MoVW2Se8 (P2)

MoVW2Se8 was built from MoVPt2Se8 (P2; itself made from PtSe2 by substitution) by replacing Pt by W.

VASP relaxed the cell in r2SCAN+rVV10, with PBE PAW potentials (V_sv, Se, Mo_sv, W_sv), a 500 eV cutoff, Gaussian smearing of 0.1 eV. That geometry also served for PBEsol+SOC (VASP). A copy was also relaxed with rev-vdW-DF2 (VASP).

Computing times, on virtual CPUs of a shared AMD EPYC server
Method | k-points | One run
r2SCAN+rVV10 (VASP) | 5×4×5 | not given
rev-vdW-DF2 (VASP) | 5×4×5 | not given
PBEsol+SOC (VASP) | 5×4×5 | not given
MS2 (GPAW) | 5×4×5 | 5 min on 8 CPUs
PBEsol+DMFT (w2dynamics) | 6×6×6 | not given
One run is the wall time to compute the 12-atom cell from scratch, at fixed geometry with those k-points, plus any analysis of its bands, orbitals and charges, which differs between methods. DMFT's k-points and times are for primitive cells, which can have fewer atoms, and one run covers its bands and all the iterations of its loop.

Optical values are for the mean permittivity over polarisations, from direct transitions, broadened by 0.1 eV or more, and lack excitons, local fields and phonons. They have a k-mesh of their own (8×6×8), which can leave them a few per cent off. Free electrons have Gaussian fillings of 0.2 eV here, and an assumed damping of 0.1 eV. In tests on known metals, the reflectance of orange or red light was typically 5 points off, but up to 30 in coloured ones such as copper and gold. In tests on known crystals, the index and extinction at 193 nm were typically 0.1 off, and at times 0.6. The density of states is a broadened average over interpolated bands, and can be 20% or more from the value at the Fermi level itself.

{"space_group": "P2 (No. 3)", "abc_angstrom": [5.826, 6.825, 6.46], "angles": [90, 92.37, 90], "sites": [["V", "1c", 0.5, 0.2867, 0], ["Se", "2e", 0.1528, 0.76, 0.7752], ["Se", "2e", 0.3487, 0.9938, 0.2197], ["Se", "2e", 0.1758, 0.2559, 0.7281], ["Se", "2e", 0.3346, 0.489, 0.2727], ["Mo", "1a", 0, 0.4662, 0], ["W", "1a", 0, 0.063, 0], ["W", "1c", 0.5, 0.6867, 0]]}

Property | r2SCAN+rVV10 | rev-vdW-DF2 | PBEsol+SOC
Formation energy (eV/atom) | −0.569 | −0.502 | n/a
Volume per atom (Å³) | 21.39 | 21.11 | n/a
Reflectance at 589 nm (%) | 37.2 | 38.9 | n/a
Refractive index at 589 nm | 3.24 | 3.36 | n/a
Extinction coefficient at 193 nm | 1.98 | 1.87 | n/a
Density of states within 0.4 eV of E_F (states/eV per atom) | 0.35 | 0.40 | 0.40

It has no band gap in r2SCAN+rVV10, and the states at the Fermi level are mainly Se p, V d and W d. Dynamical mean-field theory (PBEsol+DMFT in w2dynamics; U = 3.2 eV and J = 0.53 eV on Mo d; U = 4.9 eV and J = 0.64 eV on V d; a static U of 3 eV on Se p) describes the paramagnet at 600 K. Such results depend on U and J, and some true Mott insulators stay metals. The paramagnet is a Fermi liquid. It has a mass enhancement of 1.2 and no large unscreened d moment.